Relaxed structures: Ti4Ga2GeC

In Ti4Ga2GeC, every Ti atom was replaced by V, Mn, Nb or Hf. Each began in the structure of Ti4Ga2GeC, and the atoms and the lattice relaxed within its symmetry.

Ti4Ga2GeC (P-3m1), relaxed in r2SCAN (VASP):
{"group": "P-3m1", "cell": {"a": 3.016, "c": 15.318}, "sites": [["C", "1b", 0, 0, 0.5], ["Ga", "2d", "1/3", "2/3", 0.2797], ["Ge", "1a", 0, 0, 0], ["Ti", "2d", "1/3", "2/3", 0.5762], ["Ti", "2d", "1/3", "2/3", 0.8606]]}

Ti4Ga2GeC (P-3m1), relaxed in PBEsol (VASP):
{"group": "P-3m1", "cell": {"a": 2.989, "c": 15.253}, "sites": [["C", "1b", 0, 0, 0.5], ["Ga", "2d", "1/3", "2/3", 0.2797], ["Ge", "1a", 0, 0, 0], ["Ti", "2d", "1/3", "2/3", 0.5759], ["Ti", "2d", "1/3", "2/3", 0.8608]]}

V4Ga2GeC (P-3m1), relaxed in PBEsol (VASP):
{"group": "P-3m1", "cell": {"a": 2.839, "c": 14.775}, "sites": [["C", "1b", 0, 0, 0.5], ["Ga", "2d", "1/3", "2/3", 0.2803], ["Ge", "1a", 0, 0, 0], ["V", "2d", "1/3", "2/3", 0.5757], ["V", "2d", "1/3", "2/3", 0.861]]}

Mn4Ga2GeC (P-3m1), spin-polarized, relaxed in PBEsol (VASP):
{"group": "P-3m1", "cell": {"a": 2.822, "c": 14.028}, "sites": [["C", "1b", 0, 0, 0.5], ["Ga", "2d", "1/3", "2/3", 0.2804], ["Ge", "1a", 0, 0, 0], ["Mn", "2d", "1/3", "2/3", 0.5748], ["Mn", "2d", "1/3", "2/3", 0.8605]]}

Nb4Ga2GeC (P-3m1), relaxed in PBEsol (VASP):
{"group": "P-3m1", "cell": {"a": 3.033, "c": 15.553}, "sites": [["C", "1b", 0, 0, 0.5], ["Ga", "2d", "1/3", "2/3", 0.2769], ["Ge", "1a", 0, 0, 0], ["Nb", "2d", "1/3", "2/3", 0.5803], ["Nb", "2d", "1/3", "2/3", 0.8627]]}

Hf4Ga2GeC (P-3m1), unstable to distortion according to a learned potential, relaxed in PBEsol (VASP):
{"group": "P-3m1", "cell": {"a": 3.192, "c": 15.739}, "sites": [["C", "1b", 0, 0, 0.5], ["Ga", "2d", "1/3", "2/3", 0.277], ["Ge", "1a", 0, 0, 0], ["Hf", "2d", "1/3", "2/3", 0.5805], ["Hf", "2d", "1/3", "2/3", 0.8621]]}

Hf4Ga2GeC (P-3m1), held on the lattice of Ti4Ga2GeC, relaxed in r2SCAN (VASP):
{"group": "P-3m1", "cell": {"a": 3.016, "c": 15.319}, "sites": [["C", "1b", 0, 0, 0.5], ["Ga", "2d", "1/3", "2/3", 0.2759], ["Ge", "1a", 0, 0, 0], ["Hf", "2d", "1/3", "2/3", 0.5837], ["Hf", "2d", "1/3", "2/3", 0.8618]]}

Hf4Ga2GeC (P-3m1), held on the lattice of Ti4Ga2GeC, relaxed in PBEsol (VASP):
{"group": "P-3m1", "cell": {"a": 2.989, "c": 15.253}, "sites": [["C", "1b", 0, 0, 0.5], ["Ga", "2d", "1/3", "2/3", 0.2759], ["Ge", "1a", 0, 0, 0], ["Hf", "2d", "1/3", "2/3", 0.5838], ["Hf", "2d", "1/3", "2/3", 0.8618]]}
